Relaxed structures: GeSiC2

In GeSiC2, every Ge atom was replaced by Ti or Nb. Each began in the structure of GeSiC2, and the atoms and the lattice relaxed within its symmetry.

GeSiC2 (P-4m2), relaxed in LDA (GPAW):
{"group": "P-4m2", "cell": {"a": 3.142, "c": 4.434}, "sites": [["C", "2g", 0, 0.5, 0.2641], ["Ge", "1b", 0.5, 0.5, 0], ["Si", "1d", 0, 0, 0.5]]}

NbSiC2 (P-4m2), relaxed in PBEsol (VASP):
{"group": "P-4m2", "cell": {"a": 3.193, "c": 4.795}, "sites": [["C", "2g", 0, 0.5, 0.2772], ["Nb", "1b", 0.5, 0.5, 0], ["Si", "1d", 0, 0, 0.5]]}

TiSiC2 (P-4m2), held on the lattice of GeSiC2, relaxed in PBEsol (VASP):
{"group": "P-4m2", "cell": {"a": 3.156, "c": 4.454}, "sites": [["C", "2g", 0, 0.5, 0.2706], ["Si", "1d", 0, 0, 0.5], ["Ti", "1b", 0.5, 0.5, 0]]}

TiSiC2 (P-4m2), held on the lattice of GeSiC2, relaxed in LDA (GPAW):
{"group": "P-4m2", "cell": {"a": 3.142, "c": 4.434}, "sites": [["C", "2g", 0, 0.5, 0.2703], ["Si", "1d", 0, 0, 0.5], ["Ti", "1b", 0.5, 0.5, 0]]}
